Relaxed structures: CsRb2MgBr5

One point defect at a time was put into CsRb2MgBr5: Br vacancy (next to 2 Mg); Rb-on-Cs antisite. The perfect cell has 36 atoms. Its lattice was held, and the atoms relaxed.

A neutral Br vacancy (next to 2 Mg) in CsRb2MgBr5 (Immm), 36-atom cell, spin-polarized, relaxed in HSE06:
{"group": "Fmmm", "cell": {"a": 10.634, "b": 16.001, "c": 32.134}, "sites": [["Br", "4a", 0, 0, 0], ["Br", "8f", 0.25, 0.25, 0.25], ["Br", "16m", 0, 0.1313, 0.3103], ["Br", "16m", 0, 0.1315, 0.1892], ["Br", "32p", 0.2414, 0.1185, 0.44], ["Cs", "8d", 0.25, 0, 0.25], ["Cs", "8h", 0, 0.2463, 0], ["Mg", "8c", 0, 0.25, 0.25], ["Mg", "8g", 0.2377, 0, 0.5], ["Rb", "8i", 0, 0, 0.1038], ["Rb", "8i", 0, 0, 0.3977], ["Rb", "16j", 0.25, 0.25, 0.1456]]}

A neutral Br vacancy (next to 2 Mg) in CsRb2MgBr5 (Immm), 36-atom cell, spin-polarized, relaxed in PBEsol:
{"group": "Fmmm", "cell": {"a": 10.48, "b": 15.597, "c": 31.761}, "sites": [["Br", "4a", 0, 0, 0], ["Br", "8f", 0.25, 0.25, 0.25], ["Br", "16m", 0, 0.1291, 0.3106], ["Br", "16m", 0, 0.1293, 0.1891], ["Br", "32p", 0.2415, 0.1208, 0.4399], ["Cs", "8d", 0.25, 0, 0.25], ["Cs", "8h", 0, 0.2451, 0], ["Mg", "8c", 0, 0.25, 0.25], ["Mg", "8g", 0.2376, 0, 0.5], ["Rb", "8i", 0, 0, 0.1033], ["Rb", "8i", 0, 0, 0.3983], ["Rb", "16j", 0.25, 0.25, 0.1462]]}

A neutral Br vacancy (next to 2 Mg) in CsRb2MgBr5 (Immm), 36-atom cell, spin-polarized, relaxed in r2SCAN:
{"group": "Fmmm", "cell": {"a": 10.564, "b": 15.881, "c": 32.045}, "sites": [["Br", "4a", 0, 0, 0], ["Br", "8f", 0.25, 0.25, 0.25], ["Br", "16m", 0, 0.1303, 0.3106], ["Br", "16m", 0, 0.1304, 0.189], ["Br", "32p", 0.2415, 0.1195, 0.4399], ["Cs", "8d", 0.25, 0, 0.25], ["Cs", "8h", 0, 0.2454, 0], ["Mg", "8c", 0, 0.25, 0.25], ["Mg", "8g", 0.237, 0, 0.5], ["Rb", "8i", 0, 0, 0.1037], ["Rb", "8i", 0, 0, 0.3976], ["Rb", "16j", 0.25, 0.25, 0.1455]]}

A neutral Rb-on-Cs antisite in CsRb2MgBr5 (Immm), 36-atom cell, relaxed in HSE06:
{"group": "Fmmm", "cell": {"a": 10.634, "b": 16.001, "c": 32.134}, "sites": [["Br", "8d", 0.25, 0, 0.25], ["Br", "8h", 0, 0.2371, 0.5], ["Br", "16m", 0, 0.1181, 0.3108], ["Br", "16m", 0, 0.1189, 0.1899], ["Br", "32p", 0.2402, 0.1309, 0.06], ["Cs", "4b", 0, 0, 0.5], ["Cs", "8f", 0.25, 0.25, 0.25], ["Mg", "8e", 0.25, 0.25, 0], ["Mg", "8i", 0, 0, 0.2502], ["Rb", "4a", 0, 0, 0], ["Rb", "16m", 0, 0.2484, 0.3956], ["Rb", "16n", 0.2475, 0, 0.1453]]}

A neutral Rb-on-Cs antisite in CsRb2MgBr5 (Immm), 36-atom cell, relaxed in PBEsol:
{"group": "Fmmm", "cell": {"a": 10.48, "b": 15.597, "c": 31.761}, "sites": [["Br", "8d", 0.25, 0, 0.25], ["Br", "8h", 0, 0.2439, 0.5], ["Br", "16m", 0, 0.1205, 0.3107], ["Br", "16m", 0, 0.1208, 0.1896], ["Br", "32p", 0.245, 0.1288, 0.0602], ["Cs", "4b", 0, 0, 0.5], ["Cs", "8f", 0.25, 0.25, 0.25], ["Mg", "8e", 0.25, 0.25, 0], ["Mg", "8i", 0, 0, 0.2501], ["Rb", "4a", 0, 0, 0], ["Rb", "16m", 0, 0.2492, 0.3962], ["Rb", "16n", 0.249, 0, 0.146]]}

A neutral Rb-on-Cs antisite in CsRb2MgBr5 (Immm), 36-atom cell, relaxed in r2SCAN:
{"group": "Fmmm", "cell": {"a": 10.564, "b": 15.881, "c": 32.045}, "sites": [["Br", "8d", 0.25, 0, 0.25], ["Br", "8h", 0, 0.2408, 0.5], ["Br", "16m", 0, 0.1192, 0.3108], ["Br", "16m", 0, 0.1198, 0.1896], ["Br", "32p", 0.2425, 0.1298, 0.0601], ["Cs", "4b", 0, 0, 0.5], ["Cs", "8f", 0.25, 0.25, 0.25], ["Mg", "8e", 0.25, 0.25, 0], ["Mg", "8i", 0, 0, 0.2501], ["Rb", "4a", 0, 0, 0], ["Rb", "16m", 0, 0.2485, 0.3956], ["Rb", "16n", 0.2483, 0, 0.1454]]}
